Relaxed structures: Ti4P3

One point defect at a time was put into Ti4P3: P vacancy; Ti vacancy; N interstitial. The perfect cell has 28 atoms. Its lattice was held, and the atoms relaxed.

Ti4P3 (I-43d), relaxed in r2SCAN+rVV10:
{"group": "I-43d", "cell": {"a": 7.395}, "sites": [["P", "12a", 0, 0.25, 0.375], ["Ti", "16c", 0.0687, 0.0687, 0.0687]]}

A neutral P vacancy in Ti4P3 (I-43d), 28-atom cell, relaxed in r2SCAN:
{"group": "P-4", "cell": {"a": 7.411, "c": 7.411}, "sites": [["P", "1c", 0.5, 0.5, 0], ["P", "2g", 0, 0.5, 0.2463], ["P", "4h", 0.1227, 0.2437, 0.8641], ["P", "4h", 0.2457, 0.6352, 0.6227], ["Ti", "4h", 0.0714, 0.3249, 0.547], ["Ti", "4h", 0.0762, 0.1856, 0.1796], ["Ti", "4h", 0.182, 0.564, 0.9423], ["Ti", "4h", 0.3201, 0.5674, 0.3071]]}

A neutral P vacancy in Ti4P3 (I-43d), 28-atom cell, relaxed in PBEsol:
{"group": "P-4", "cell": {"a": 7.342, "c": 7.342}, "sites": [["P", "1c", 0.5, 0.5, 0], ["P", "2g", 0, 0.5, 0.2471], ["P", "4h", 0.1232, 0.2445, 0.8649], ["P", "4h", 0.2458, 0.6339, 0.6233], ["Ti", "4h", 0.0716, 0.3233, 0.547], ["Ti", "4h", 0.0761, 0.1847, 0.181], ["Ti", "4h", 0.1813, 0.565, 0.9437], ["Ti", "4h", 0.3205, 0.5684, 0.3066]]}

A neutral P vacancy in Ti4P3 (I-43d), 28-atom cell, relaxed in r2SCAN+rVV10:
{"group": "P-4", "cell": {"a": 7.395, "c": 7.395}, "sites": [["P", "1c", 0.5, 0.5, 0], ["P", "2g", 0, 0.5, 0.2465], ["P", "4h", 0.1229, 0.2439, 0.8643], ["P", "4h", 0.2457, 0.6349, 0.6229], ["Ti", "4h", 0.0715, 0.3242, 0.5469], ["Ti", "4h", 0.076, 0.1853, 0.18], ["Ti", "4h", 0.1819, 0.5643, 0.9426], ["Ti", "4h", 0.3202, 0.5676, 0.3071]]}

A neutral Ti vacancy in Ti4P3 (I-43d), 28-atom cell, relaxed in r2SCAN:
{"group": "R3", "cell": {"a": 10.48, "c": 12.836}, "sites": [["P", "9b", 0.1617, 0.4539, 0.2059], ["P", "9b", 0.1664, 0.7071, 0.9589], ["P", "9b", 0.1676, 0.4569, 0.7077], ["P", "9b", 0.1716, 0.7106, 0.458], ["Ti", "3a", 0, 0, 0.18], ["Ti", "3a", 0, 0, 0.4357], ["Ti", "3a", 0, 0, 0.9296], ["Ti", "9b", 0.0458, 0.5914, 0.7723], ["Ti", "9b", 0.0465, 0.4551, 0.5235], ["Ti", "9b", 0.047, 0.4541, 0.0233], ["Ti", "9b", 0.0559, 0.5962, 0.2751]]}

A neutral Ti vacancy in Ti4P3 (I-43d), 28-atom cell, relaxed in PBEsol:
{"group": "R3", "cell": {"a": 10.383, "c": 12.717}, "sites": [["P", "9b", 0.1623, 0.4544, 0.2067], ["P", "9b", 0.1662, 0.707, 0.959], ["P", "9b", 0.1673, 0.4572, 0.7081], ["P", "9b", 0.174, 0.7101, 0.4564], ["Ti", "3a", 0, 0, 0.1797], ["Ti", "3a", 0, 0, 0.435], ["Ti", "3a", 0, 0, 0.93], ["Ti", "9b", 0.0459, 0.5923, 0.7728], ["Ti", "9b", 0.0467, 0.4555, 0.5237], ["Ti", "9b", 0.0474, 0.4538, 0.0239], ["Ti", "9b", 0.0534, 0.5951, 0.2742]]}

A neutral Ti vacancy in Ti4P3 (I-43d), 28-atom cell, relaxed in r2SCAN+rVV10:
{"group": "R3", "cell": {"a": 10.459, "c": 12.809}, "sites": [["P", "9b", 0.1619, 0.454, 0.206], ["P", "9b", 0.1665, 0.7072, 0.959], ["P", "9b", 0.1676, 0.457, 0.7076], ["P", "9b", 0.1719, 0.7105, 0.4578], ["Ti", "3a", 0, 0, 0.1799], ["Ti", "3a", 0, 0, 0.4354], ["Ti", "3a", 0, 0, 0.9295], ["Ti", "9b", 0.0459, 0.5916, 0.7725], ["Ti", "9b", 0.0463, 0.4549, 0.5235], ["Ti", "9b", 0.0472, 0.4543, 0.0234], ["Ti", "9b", 0.0561, 0.5961, 0.2751]]}

A neutral N interstitial in Ti4P3 (I-43d), 28-atom cell, relaxed in r2SCAN:
29
Lattice="0 0 -7.4108 0 7.4108 0 7.4108 0 0" pbc="T T T"
P 1.821 6.454 -7.38
Ti 3.2 4.266 -6.914
Ti 4.184 6.918 -6.886
P 3.738 1.887 -6.554
Ti 6.092 2.333 -6.04
Ti 1.427 1.294 -5.912
P 0.882 3.698 -5.645
P 6.43 7.378 -5.595
Ti 6.105 5.001 -5.04
Ti 1.358 5.976 -5
P 3.76 5.69 -4.656
Ti 3.314 3.406 -4.297
Ti 4.017 0.658 -4.225
N 2.281 1.788 -4.044
P 5.599 2.796 -3.679
P 1.497 0.441 -3.427
Ti 6.586 0.462 -3.264
Ti 0.679 3.039 -3.271
P 0.028 5.486 -2.792
Ti 5.077 5.049 -2.341
Ti 2.478 5.957 -2.301
P 2.811 3.596 -1.849
P 4.562 7.398 -1.849
Ti 5.031 2.344 -1.289
Ti 2.336 1.251 -1.183
P 7.393 1.823 -0.913
Ti 0.496 4.193 -0.588
Ti 6.859 6.884 -0.52
P 5.565 4.623 -0.001

A neutral N interstitial in Ti4P3 (I-43d), 28-atom cell, relaxed in PBEsol:
29
Lattice="0 0 -7.342 0 7.342 0 7.342 0 0" pbc="T T T"
P 5.515 4.576 -7.338
P 1.806 6.394 -7.314
Ti 3.166 4.229 -6.857
Ti 4.15 6.854 -6.818
P 3.697 1.872 -6.483
Ti 6.04 2.31 -5.988
Ti 1.404 1.274 -5.857
P 0.88 3.658 -5.595
P 6.38 7.303 -5.548
Ti 6.054 4.95 -4.988
Ti 1.347 5.917 -4.959
P 3.736 5.655 -4.608
Ti 3.282 3.384 -4.27
Ti 3.951 0.68 -4.168
N 2.234 1.791 -3.986
P 5.548 2.772 -3.644
P 1.467 0.417 -3.386
Ti 6.508 0.454 -3.233
Ti 0.67 3.012 -3.237
P 0.039 5.442 -2.769
Ti 5.034 4.992 -2.321
Ti 2.464 5.893 -2.278
P 2.795 3.559 -1.836
P 4.519 7.323 -1.828
Ti 4.988 2.321 -1.278
Ti 2.325 1.236 -1.189
P 7.33 1.804 -0.91
Ti 0.497 4.158 -0.586
Ti 6.795 6.816 -0.528

A neutral N interstitial in Ti4P3 (I-43d), 28-atom cell, relaxed in r2SCAN+rVV10:
29
Lattice="0 0 -7.3953 0 7.3953 0 7.3953 0 0" pbc="T T T"
P 5.554 4.613 -7.394
P 1.815 6.441 -7.365
Ti 3.191 4.257 -6.9
Ti 4.174 6.904 -6.873
P 3.73 1.884 -6.538
Ti 6.081 2.33 -6.028
Ti 1.422 1.291 -5.901
P 0.882 3.69 -5.634
P 6.414 7.363 -5.582
Ti 6.094 4.991 -5.028
Ti 1.355 5.963 -4.988
P 3.754 5.681 -4.646
Ti 3.307 3.4 -4.291
Ti 4.009 0.658 -4.215
N 2.274 1.787 -4.037
P 5.587 2.791 -3.671
P 1.495 0.439 -3.419
Ti 6.574 0.462 -3.254
Ti 0.675 3.033 -3.263
P 0.029 5.475 -2.788
Ti 5.066 5.038 -2.335
Ti 2.472 5.941 -2.296
P 2.805 3.586 -1.846
P 4.552 7.384 -1.844
Ti 5.023 2.34 -1.285
Ti 2.33 1.248 -1.182
P 7.378 1.817 -0.913
Ti 0.496 4.182 -0.59
Ti 6.842 6.867 -0.521
